Relaxed structures: Ga2AlB3N6

In Ga2AlB3N6 at 3 GPa, every Al atom was replaced by Sc, In or Sb. Each began in the structure of Ga2AlB3N6, and the atoms and the lattice relaxed at 3 GPa within its symmetry.

Ga2ScB3N6 (R3), at 3 GPa, relaxed in rev-vdW-DF2 (VASP):
{"group": "R3", "cell": {"a": 4.951, "c": 17.718}, "sites": [["B", "3a", 0, 0, 0.0791], ["B", "3a", 0, 0, 0.5882], ["B", "3a", 0, 0, 0.7453], ["Ga", "3a", 0, 0, 0.2349], ["Ga", "3a", 0, 0, 0.9341], ["N", "9b", 0.0047, 0.2862, 0.5759], ["N", "9b", 0.072, 0.7383, 0.7466], ["Sc", "3a", 0, 0, 0.4508]]}

Ga2InB3N6 (R3), at 3 GPa, relaxed in rev-vdW-DF2 (VASP):
{"group": "R3", "cell": {"a": 5.0, "c": 18.342}, "sites": [["B", "3a", 0, 0, 0.0831], ["B", "3a", 0, 0, 0.5839], ["B", "3a", 0, 0, 0.7495], ["Ga", "3a", 0, 0, 0.2372], ["Ga", "3a", 0, 0, 0.9215], ["In", "3a", 0, 0, 0.429], ["N", "9b", 0.0485, 0.3809, 0.2476], ["N", "9b", 0.0817, 0.7481, 0.751]]}

Ga2SbB3N6 (R3), at 3 GPa, relaxed in rev-vdW-DF2 (VASP):
{"group": "R3", "cell": {"a": 4.947, "c": 20.986}, "sites": [["B", "3a", 0, 0, 0.2657], ["B", "3a", 0, 0, 0.4099], ["B", "3a", 0, 0, 0.9314], ["Ga", "3a", 0, 0, 0.075], ["Ga", "3a", 0, 0, 0.7403], ["N", "9b", 0.0003, 0.601, 0.5965], ["N", "9b", 0.0005, 0.2859, 0.4116], ["Sb", "3a", 0, 0, 0.5534]]}
